Relaxed structures: Sn5Ge3Si6

One point defect at a time was put into Sn5Ge3Si6: Ge-on-Si antisite (next to 1 Ge and 3 Sn); Si vacancy (next to 1 Ge and 3 Si); Sn-on-Si antisite (next to 2 Ge, 1 Si and 1 Sn). The perfect cell has 28 atoms. Its lattice was held, and the atoms relaxed.

Sn5Ge3Si6 (P1), relaxed in r2SCAN:
28
Lattice="-6.8723 2.086 0.0205 -0.0053 8.3266 -0.0001 1.2835 4.1626 -12.4459" pbc="T T T"
Ge -1.08 8.328 -12.139
Ge -1.082 12.491 -12.139
Sn -3.629 8.328 -11.419
Sn -3.631 12.491 -11.419
Si 0.07 4.165 -10.009
Ge -4.404 6.247 -10.041
Si 0.067 8.328 -10.009
Ge -4.406 10.41 -10.041
Sn -0.698 6.247 -8.684
Sn -0.701 10.41 -8.684
Si -3.179 6.246 -7.984
Si -3.182 10.41 -7.984
Sn -3.612 4.165 -6.513
Sn -3.615 8.328 -6.513
Sn 0.483 6.245 -6.13
Sn 0.48 10.408 -6.13
Si -0.097 4.164 -4.728
Si -0.1 8.327 -4.728
Si -2.401 4.164 -4.184
Si -2.404 8.327 -4.184
Si -3.083 2.083 -3.078
Si -3.086 6.246 -3.078
Ge -5.509 6.249 -2.799
Ge -5.512 10.413 -2.799
Sn -6.275 4.168 -1.415
Sn -6.277 8.331 -1.415
Si -1.968 2.083 -0.975
Si -1.971 6.246 -0.975

Sn5Ge3Si6 (P1), relaxed in PBEsol:
28
Lattice="-6.8465 2.0784 0.0185 -0.0015 8.3085 0.0013 1.2767 4.1521 -12.4066" pbc="T T T"
Ge -1.073 8.307 -12.111
Ge -1.074 12.462 -12.111
Sn -3.611 8.306 -11.378
Sn -3.612 12.46 -11.378
Si 0.064 4.155 -9.983
Ge -4.389 6.229 -10.004
Si 0.063 8.309 -9.982
Ge -4.39 10.383 -10.003
Sn -0.703 6.232 -8.667
Sn -0.704 10.386 -8.666
Si -3.171 6.23 -7.947
Si -3.171 10.384 -7.946
Sn -3.597 4.153 -6.48
Sn -3.597 8.307 -6.479
Sn 0.476 6.231 -6.118
Sn 0.475 10.385 -6.118
Si -0.096 4.154 -4.717
Si -0.097 8.308 -4.717
Si -2.389 4.153 -4.161
Si -2.39 8.307 -4.16
Si -3.069 2.077 -3.073
Si -3.07 6.231 -3.072
Ge -5.483 6.233 -2.795
Ge -5.484 10.387 -2.794
Sn -6.249 4.157 -1.412
Sn -6.249 8.311 -1.411
Si -1.961 2.077 -0.977
Si -1.962 6.231 -0.976

A neutral Ge-on-Si antisite (next to 1 Ge and 3 Sn) in Sn5Ge3Si6 (P1), 28-atom cell, relaxed in r2SCAN:
28
Lattice="-6.8723 2.086 0.0205 -0.0053 8.3266 -0.0001 1.2835 4.1626 -12.4459" pbc="T T T"
Ge -1.078 8.33 -12.138
Ge -1.084 12.489 -12.145
Sn -3.628 8.335 -11.427
Sn -3.631 12.484 -11.434
Ge -4.414 6.244 -10.082
Si 0.068 4.159 -10.02
Si 0.074 8.333 -10.012
Ge -4.402 10.413 -10.041
Sn -0.664 6.246 -8.691
Sn -0.697 10.41 -8.684
Ge -3.179 6.246 -7.977
Si -3.178 10.41 -7.984
Sn -3.621 4.139 -6.491
Sn -3.62 8.354 -6.489
Sn 0.481 6.25 -6.124
Sn 0.473 10.403 -6.127
Si -0.1 4.163 -4.732
Si -0.106 8.328 -4.72
Si -2.4 4.16 -4.175
Si -2.405 8.331 -4.169
Si -3.084 2.085 -3.066
Si -3.089 6.245 -3.077
Ge -5.511 6.248 -2.808
Ge -5.512 10.414 -2.796
Sn -6.276 4.173 -1.419
Sn -6.28 8.327 -1.424
Si -1.967 2.084 -0.969
Si -1.971 6.245 -0.978

A neutral Ge-on-Si antisite (next to 1 Ge and 3 Sn) in Sn5Ge3Si6 (P1), 28-atom cell, relaxed in PBEsol:
28
Lattice="-6.8465 2.0784 0.0185 -0.0015 8.3085 0.0013 1.2767 4.1521 -12.4066" pbc="T T T"
Ge -1.071 8.31 -12.11
Ge -1.076 12.459 -12.117
Sn -3.611 8.315 -11.387
Sn -3.612 12.452 -11.394
Si 0.062 4.149 -9.994
Ge -4.399 6.226 -10.047
Si 0.069 8.315 -9.986
Ge -4.385 10.387 -10.002
Sn -0.669 6.232 -8.673
Sn -0.701 10.387 -8.666
Ge -3.172 6.229 -7.94
Si -3.167 10.384 -7.946
Sn -3.606 4.126 -6.456
Sn -3.601 8.335 -6.454
Sn 0.475 6.236 -6.112
Sn 0.467 10.378 -6.115
Si -0.099 4.152 -4.724
Si -0.104 8.308 -4.707
Si -2.387 4.149 -4.151
Si -2.391 8.311 -4.143
Si -3.069 2.078 -3.06
Si -3.073 6.229 -3.071
Ge -5.486 6.231 -2.806
Ge -5.484 10.389 -2.79
Sn -6.251 4.162 -1.416
Sn -6.253 8.305 -1.421
Si -1.96 2.079 -0.969
Si -1.962 6.23 -0.979

A neutral Si vacancy (next to 1 Ge and 3 Si) in Sn5Ge3Si6 (P1), 28-atom cell, relaxed in r2SCAN:
27
Lattice="-6.8723 2.086 0.0205 -0.0053 8.3266 -0.0001 1.2835 4.1626 -12.4459" pbc="T T T"
Ge -1.157 12.595 -12.078
Ge -0.954 8.226 -11.956
Sn -3.521 8.312 -11.311
Ge -4.392 6.064 -10.219
Ge -4.276 10.579 -10.186
Si 0.066 4.179 -9.949
Si 0.233 8.295 -9.86
Sn -0.58 6.231 -8.513
Sn -0.536 10.407 -8.506
Si -3.148 6.19 -8.093
Si -3.078 10.461 -8.069
Sn -3.496 8.334 -6.572
Sn -3.425 4.162 -6.471
Sn -6.241 8.321 -5.945
Sn -6.167 4.184 -5.844
Si 0.11 8.278 -4.459
Si 0.15 4.226 -4.397
Si -2.242 8.342 -4.173
Si -2.216 4.164 -4.121
Si -2.865 6.257 -3.06
Si -2.929 2.089 -2.989
Ge -5.319 10.22 -2.456
Ge -5.247 6.447 -2.393
Sn -6.088 4.157 -1.324
Si -1.791 2.088 -0.882
Sn -1.46 6.264 -0.807
Sn -5.298 8.326 -0.019

A neutral Si vacancy (next to 1 Ge and 3 Si) in Sn5Ge3Si6 (P1), 28-atom cell, relaxed in PBEsol:
27
Lattice="-6.8465 2.0784 0.0185 -0.0015 8.3085 0.0013 1.2767 4.1521 -12.4066" pbc="T T T"
Sn -3.953 12.454 -12.369
Ge -1.129 12.547 -12.055
Ge -0.948 8.224 -11.946
Sn -3.513 8.292 -11.286
Ge -4.369 6.035 -10.185
Ge -4.256 10.571 -10.158
Si 0.067 4.16 -9.925
Si 0.227 8.278 -9.842
Sn -0.579 6.216 -8.497
Sn -0.529 10.38 -8.475
Si -3.138 6.179 -8.063
Si -3.069 10.435 -8.042
Sn -3.49 8.317 -6.546
Sn -3.409 4.153 -6.444
Sn 0.61 6.216 -5.944
Sn -6.151 4.175 -5.817
Si 0.139 4.216 -4.36
Si 0.106 8.259 -4.437
Si -2.24 8.327 -4.16
Si -2.225 4.15 -4.091
Si -2.867 6.251 -3.056
Si -2.936 2.074 -2.98
Ge -5.24 6.488 -2.361
Ge -5.319 10.134 -2.428
Sn -6.064 4.143 -1.356
Si -1.783 2.081 -0.888
Sn -1.386 6.251 -0.856

A neutral Sn-on-Si antisite (next to 2 Ge, 1 Si and 1 Sn) in Sn5Ge3Si6 (P1), 28-atom cell, relaxed in r2SCAN:
28
Lattice="-6.8723 2.086 0.0205 -0.0053 8.3266 -0.0001 1.2835 4.1626 -12.4459" pbc="T T T"
Ge -1.108 8.204 -12.051
Ge -1.085 12.617 -12.034
Sn -3.653 8.296 -11.403
Sn -3.626 12.521 -11.388
Ge -4.41 10.406 -10.071
Ge -4.432 6.249 -10.002
Si 0.071 8.297 -9.967
Si 0.064 4.196 -9.933
Sn -0.714 10.401 -8.693
Sn -0.695 6.257 -8.604
Si -3.186 6.25 -7.967
Si -3.196 10.406 -8.025
Sn -3.63 4.142 -6.549
Sn -3.619 8.352 -6.536
Sn 0.498 6.253 -6.089
Sn 0.472 10.4 -6.146
Si -0.111 4.155 -4.751
Si -0.1 8.336 -4.719
Si -2.407 4.144 -4.248
Si -2.412 8.346 -4.226
Si -3.144 6.232 -3.251
Si -3.073 2.097 -3.091
Ge -5.516 6.218 -2.846
Ge -5.485 10.443 -2.816
Sn -6.108 8.33 -1.45
Sn -6.269 4.168 -1.407
Si -1.966 2.084 -0.968
Sn -1.964 6.247 -0.968

A neutral Sn-on-Si antisite (next to 2 Ge, 1 Si and 1 Sn) in Sn5Ge3Si6 (P1), 28-atom cell, relaxed in PBEsol:
28
Lattice="-6.8465 2.0784 0.0185 -0.0015 8.3085 0.0013 1.2767 4.1521 -12.4066" pbc="T T T"
Ge -1.103 8.183 -12.023
Ge -1.075 12.589 -12.004
Sn -3.638 8.272 -11.362
Sn -3.606 12.492 -11.345
Ge -4.417 6.231 -9.961
Ge -4.394 10.38 -10.038
Si 0.058 4.187 -9.903
Si 0.066 8.278 -9.94
Sn -0.719 10.377 -8.677
Sn -0.699 6.243 -8.581
Si -3.187 10.381 -7.991
Si -3.176 6.233 -7.926
Sn -3.616 4.128 -6.517
Sn -3.6 8.333 -6.503
Sn 0.495 6.239 -6.073
Sn 0.465 10.375 -6.136
Si -0.109 4.143 -4.741
Si -0.098 8.318 -4.706
Si -2.394 4.131 -4.227
Si -2.399 8.326 -4.202
Si -3.127 6.216 -3.248
Si -3.058 2.09 -3.087
Ge -5.491 6.199 -2.841
Ge -5.457 10.42 -2.811
Sn -6.244 4.156 -1.401
Sn -6.076 8.309 -1.446
Si -1.959 2.079 -0.974
Sn -1.954 6.233 -0.971
